Crystal record: TiMnFePt (Pmmm)

This crystal was modelled from TiMnCoPt (Pmmm) by replacing Co by Fe.

The geometry is from PBEsol (VASP, 500 eV cutoff) under symmetry constraints. Single-point runs followed with r2SCAN-L (VASP). Values from the machine-learned potential MACE-MPA-0 follow a separate relaxation.

Computing times, on virtual CPUs of a shared AMD EPYC server
Method | k-points | One run
PBEsol (VASP) | 10×10×10 | not given
r2SCAN-L (VASP) | 10×10×10 | not given
MACE-MPA-0 | n/a | under 1 s on 1 CPU
PBEsol+DMFT (w2dynamics) | 14×12×12 | 15 min on 8 CPUs
One run is the wall time to compute the 4-atom cell from scratch, at fixed geometry with those k-points, plus any analysis of its bands, orbitals and charges, which differs between methods. DMFT's k-points and times are for primitive cells, which can have fewer atoms, and one run covers its bands and all the iterations of its loop.

The formation energy's elemental references include antiferromagnetic fcc Mn. The anisotropy is the energy with the spins across an axis, as a mean over such directions, less that with them along it. Here that axis is the orthorhombic axis of 4.00 Å. It is the spin-orbit part alone, with no dipolar or shape energy, for a perfectly ordered crystal at 0 K, from the magnetic force theorem on a finer k-mesh than the one listed (in the first method, 19×17×16). In tests on 17 metals, PBEsol gave the measured sign for 16, but came within a factor of two for only 10. r2SCAN-L is an orbital-free form of r2SCAN, which takes the density's Laplacian in place of the kinetic energy density. The spins were started parallel, and another order may lie lower.

The crystal is orthorhombic (Pmmm). Its primitive cell in POSCAR format:
TiMnFePt
1.0
3.3866 0 0
0 3.9211 0
0 0 3.9986
Ti Mn Fe Pt
1 1 1 1
Direct
0 0 0
0 0.5 0.5
0.5 0.5 0
0.5 0 0.5

Formation energy (eV/atom): PBEsol gives −0.412, MACE-MPA-0 gives −0.427
Spin moment per atom (μB): PBEsol gives 1.10, r2SCAN-L gives 1.15
Volume per atom (Å³): PBEsol gives 13.27, MACE-MPA-0 gives 13.92
Magnetocrystalline anisotropy (positive for an easy axis), in meV/atom: PBEsol gives 0.275

It has no band gap in PBEsol, and the states at the Fermi level are mainly Fe d and Mn d. r2SCAN in our DFT code has no result, as it relaxes the crystal to another structure. The hybrid HSE06 in our DFT code has no result, as its electronic state failed the program's own checks. Dynamical mean-field theory (PBEsol+DMFT in w2dynamics; U = 6.6 eV and J = 0.82 eV on Fe d; U = 6 eV and J = 0.76 eV on Mn d; U = 3.7 eV and J = 0.57 eV on Ti d) describes the paramagnet at 600 K. Such results depend on U and J. The paramagnet is a bad metal, in which d electrons of Mn scatter too strongly to form quasiparticles, so it has no mass enhancement. It has unscreened d moments of up to 3.2 μB.

At 0 K, PBEsol finds no imaginary vibration at the zone centre.